Relaxed structures: Ca3NiAl3Si2

In Ca3NiAl3Si2, every Ni atom was replaced by Cu, Ir or Au. Each began in the structure of Ca3NiAl3Si2, and the atoms and the lattice relaxed within its symmetry.

Ca3NiAl3Si2 (P-62m), relaxed in SCAN (VASP):
{"group": "P-62m", "cell": {"a": 6.856, "c": 4.28}, "sites": [["Al", "3g", 0, 0.767, 0.5], ["Ca", "3f", 0, 0.4171, 0], ["Ni", "1a", 0, 0, 0], ["Si", "2d", "1/3", "2/3", 0.5]]}

Ca3NiAl3Si2 (P-62m), relaxed in OFR2 (VASP):
{"group": "P-62m", "cell": {"a": 6.845, "c": 4.263}, "sites": [["Al", "3g", 0, 0.7686, 0.5], ["Ca", "3f", 0, 0.4165, 0], ["Ni", "1a", 0, 0, 0], ["Si", "2d", "1/3", "2/3", 0.5]]}

Ca3CuAl3Si2 (P-62m), relaxed in PBEsol (our DFT code):
{"group": "P-62m", "cell": {"a": 6.846, "c": 4.301}, "sites": [["Al", "3g", 0, 0.7624, 0.5], ["Ca", "3f", 0, 0.4203, 0], ["Cu", "1a", 0, 0, 0], ["Si", "2d", "1/3", "2/3", 0.5]]}

Ca3CuAl3Si2 (P-62m), relaxed in SCAN (VASP):
{"group": "P-62m", "cell": {"a": 6.876, "c": 4.329}, "sites": [["Al", "3g", 0, 0.7617, 0.5], ["Ca", "3f", 0, 0.4198, 0], ["Cu", "1a", 0, 0, 0], ["Si", "2d", "1/3", "2/3", 0.5]]}

Ca3CuAl3Si2 (P-62m), relaxed in OFR2 (VASP):
{"group": "P-62m", "cell": {"a": 6.868, "c": 4.31}, "sites": [["Al", "3g", 0, 0.7638, 0.5], ["Ca", "3f", 0, 0.4197, 0], ["Cu", "1a", 0, 0, 0], ["Si", "2d", "1/3", "2/3", 0.5]]}

Ca3IrAl3Si2 (P-62m), relaxed in SCAN (VASP):
{"group": "P-62m", "cell": {"a": 6.884, "c": 4.293}, "sites": [["Al", "3g", 0, 0.7684, 0.5], ["Ca", "3f", 0, 0.4228, 0], ["Ir", "1a", 0, 0, 0], ["Si", "2d", "1/3", "2/3", 0.5]]}

Ca3IrAl3Si2 (P-62m), relaxed in OFR2 (VASP):
{"group": "P-62m", "cell": {"a": 6.863, "c": 4.306}, "sites": [["Al", "3g", 0, 0.7687, 0.5], ["Ca", "3f", 0, 0.4227, 0], ["Ir", "1a", 0, 0, 0], ["Si", "2d", "1/3", "2/3", 0.5]]}

Ca3AuAl3Si2 (P-62m), relaxed in PBEsol (our DFT code):
{"group": "P-62m", "cell": {"a": 6.887, "c": 4.344}, "sites": [["Al", "3g", 0, 0.7576, 0.5], ["Au", "1a", 0, 0, 0], ["Ca", "3f", 0, 0.4278, 0], ["Si", "2d", "1/3", "2/3", 0.5]]}

Ca3AuAl3Si2 (P-62m), relaxed in SCAN (VASP):
{"group": "P-62m", "cell": {"a": 6.91, "c": 4.351}, "sites": [["Al", "3g", 0, 0.7592, 0.5], ["Au", "1a", 0, 0, 0], ["Ca", "3f", 0, 0.4268, 0], ["Si", "2d", "1/3", "2/3", 0.5]]}

Ca3AuAl3Si2 (P-62m), relaxed in OFR2 (VASP):
{"group": "P-62m", "cell": {"a": 6.907, "c": 4.348}, "sites": [["Al", "3g", 0, 0.7587, 0.5], ["Au", "1a", 0, 0, 0], ["Ca", "3f", 0, 0.4266, 0], ["Si", "2d", "1/3", "2/3", 0.5]]}

Ca3AuAl3Si2 (P-62m), held on the lattice of Ca3NiAl3Si2, relaxed in r2SCAN (our DFT code):
{"group": "P-62m", "cell": {"a": 6.865, "c": 4.303}, "sites": [["Al", "3g", 0, 0.758, 0.5], ["Au", "1a", 0, 0, 0], ["Ca", "3f", 0, 0.428, 0], ["Si", "2d", "1/3", "2/3", 0.5]]}

Ca3AuAl3Si2 (P-62m), held on the lattice of Ca3NiAl3Si2, relaxed in PBEsol (our DFT code):
{"group": "P-62m", "cell": {"a": 6.824, "c": 4.252}, "sites": [["Al", "3g", 0, 0.7571, 0.5], ["Au", "1a", 0, 0, 0], ["Ca", "3f", 0, 0.428, 0], ["Si", "2d", "1/3", "2/3", 0.5]]}

Ca3AuAl3Si2 (P-62m), held on the lattice of Ca3NiAl3Si2, relaxed in SCAN (VASP):
{"group": "P-62m", "cell": {"a": 6.856, "c": 4.28}, "sites": [["Al", "3g", 0, 0.7591, 0.5], ["Au", "1a", 0, 0, 0], ["Ca", "3f", 0, 0.428, 0], ["Si", "2d", "1/3", "2/3", 0.5]]}

Ca3AuAl3Si2 (P-62m), held on the lattice of Ca3NiAl3Si2, relaxed in OFR2 (VASP):
{"group": "P-62m", "cell": {"a": 6.846, "c": 4.263}, "sites": [["Al", "3g", 0, 0.7583, 0.5], ["Au", "1a", 0, 0, 0], ["Ca", "3f", 0, 0.427, 0], ["Si", "2d", "1/3", "2/3", 0.5]]}
